Relaxed structures: RhAsS

In RhAsS, every Rh atom was replaced by Co or Ir. Each began in the structure of RhAsS, and the atoms and the lattice relaxed within its symmetry.

RhAsS (P213), relaxed in r2SCAN:
{"group": "P2_13", "cell": {"a": 5.808}, "sites": [["As", "4a", 0.1347, 0.8653, 0.3653], ["Rh", "4a", 0.2475, 0.7475, 0.7525], ["S", "4a", 0.1371, 0.3629, 0.6371]]}

CoAsS (P213), relaxed in r2SCAN:
{"group": "P2_13", "cell": {"a": 5.56}, "sites": [["As", "4a", 0.1297, 0.8703, 0.3703], ["Co", "4a", 0.2433, 0.7433, 0.7567], ["S", "4a", 0.1325, 0.3675, 0.6325]]}

IrAsS (P213), relaxed in r2SCAN:
{"group": "P2_13", "cell": {"a": 5.811}, "sites": [["As", "4a", 0.1331, 0.8669, 0.3669], ["Ir", "4a", 0.2468, 0.7468, 0.7532], ["S", "4a", 0.1372, 0.3628, 0.6372]]}

CoAsS (P213), held on the lattice of RhAsS, relaxed in r2SCAN:
{"group": "P2_13", "cell": {"a": 5.808}, "sites": [["As", "4a", 0.1326, 0.8674, 0.3674], ["Co", "4a", 0.2463, 0.7463, 0.7537], ["S", "4a", 0.1351, 0.3649, 0.6351]]}

CoAsS (P213), held on the lattice of RhAsS, relaxed in PBEsol:
{"group": "P2_13", "cell": {"a": 5.758}, "sites": [["As", "4a", 0.1299, 0.8701, 0.3701], ["Co", "4a", 0.2433, 0.7433, 0.7567], ["S", "4a", 0.1325, 0.3675, 0.6325]]}
